Cubic Pd3Fe from first principles

Pd3Fe was built from Ni3Fe (Pm-3m) by replacing Ni by Pd, then relaxing it anew from a structure of space group Fm-3m.

VASP relaxed the cell in PBE, with PBE PAW potentials (Fe, Pd), a 450 eV cutoff, Gaussian smearing of 0.1 eV. A copy was also relaxed with the machine-learned potential MACE-MPA-0.

Computing times, on virtual CPUs of a shared server
Method | k-points | One run
PBE (VASP) | 10×10×10 | 3.1 min on 1 CPU
MACE-MPA-0 | n/a | under 1 s on 1 CPU
One run is the wall time to compute the 4-atom cell from scratch, at fixed geometry with those k-points, plus any analysis of its bands, orbitals and charges, which differs between methods.

A machine-learned potential finds that this structure, once disturbed, distorts and gains at least 73 meV per atom. The density of states is a broadened average over interpolated bands, and can be 20% or more from the value at the Fermi level itself. The Fermi velocity is from interpolated bands, which at times puts it 10 to 20% too low. Bulk Pd3Fe (Fm-3m) was computed with parallel spins. At its relaxed geometry under PBE, one antiparallel start ends about 50 meV per magnetic atom higher, and no other order was tried.

Cubic, Fm-3m (No. 225), with a = 6.198 Å
Fe 4a (0, 0, 0)
Pd 8c (1/4, 1/4, 1/4), 4b (0, 0, 1/2)

Property | Method and value
Formation energy (eV/atom) | PBE gives −0.012, MACE-MPA-0 gives −0.015
Spin moment per atom (μB) | PBE gives 1.01
Volume per atom (Å³) | PBE gives 14.88, MACE-MPA-0 gives 15.02
Density of states at E_F (states/eV per atom) | PBE gives 0.70
Mean Fermi velocity (10⁵ m/s) | PBE gives 3.0

It has no band gap in PBE, and the states at the Fermi level are mainly Pd d and Fe d. The force field MEAM disagrees on the volume per atom, giving 13.57 Å³.

At 0 K, MACE-MPA-0 finds it unstable against strain. In PBE another structure, of space group Pm-3m, lies 86 meV/atom lower.